Trigonal BaTa2As2O11 from first principles

The starting structure is a calculated one, made by putting other elements into a structure from the Materials Project or the Crystallography Open Database and relaxing it with the learned potential PET-OMat.

Our DFT code relaxed the cell in r2SCAN, with our DFT code's soft PAW datasets, plane waves to 500 eV, Gaussian smearing of 0.02 eV. A copy was also relaxed with PBEsol (our DFT code) and the machine-learned potential MACE-MPA-0+D3(BJ).

Computing times, on virtual CPUs of a shared AMD EPYC server
Method | k-points | One run
r2SCAN (our DFT code) | 5×5×5 | 56 s on 1 CPU
r2SCAN (VASP) | 5×5×5 | not given
PBEsol (our DFT code) | 5×5×5 | 42 s on 1 CPU
SCAN+rVV10 (VASP) | 5×5×5 | not given
r2SCAN+D3(BJ) (our DFT code) | 5×5×5 | 32 s on 1 CPU
sX-LDA (VASP) | 3×3×3 | not given
HSE06 (our DFT code) | 3×3×3 | 34 s on 2 CPUs
MACE-MPA-0+D3(BJ) | n/a | under 1 s on 1 CPU
One run is the wall time to compute the 16-atom cell from scratch, at fixed geometry with those k-points, plus any analysis of its bands, orbitals and charges, which differs between methods. Semilocal runs correct the energies, forces and stresses of HSE06 (our DFT code) for a coarse k-mesh, and a single run's time leaves them out.

The crystal is trigonal (R-3m). Its primitive cell in POSCAR format:
BaTa2As2O11
1.0
-2.7281 4.7252 0
2.7281 4.7252 0
-2.7281 -1.575 -9.6509
O As Ba Ta
11 2 1 2
Direct
0.3411 0.3178 0.9768
0.6589 0.6822 0.0232
0 0.5 0.5
0 0 0.5
0.5 0.5 0.5
0.7549 0.9958 0.7464
0.2451 0.0042 0.2536
0.2493 0.9958 0.7464
0.7507 0.0042 0.2536
0.2493 0.5013 0.7464
0.7507 0.4987 0.2536
0.3981 0.2038 0.8057
0.6019 0.7962 0.1943
0 0 0
0.1305 0.739 0.6084
0.8695 0.261 0.3916

At 0 K, PBEsol finds it unstable, with imaginary vibration at the zone centre (down to 72i cm⁻¹).

Property | r2SCAN | PBEsol | MACE-MPA-0+D3(BJ)
Formation energy (eV/atom) | −2.440 | −2.284 | −2.419
Bulk modulus (GPa) | n/a | 80 | 78
Shear modulus (GPa) | n/a | 47 | 44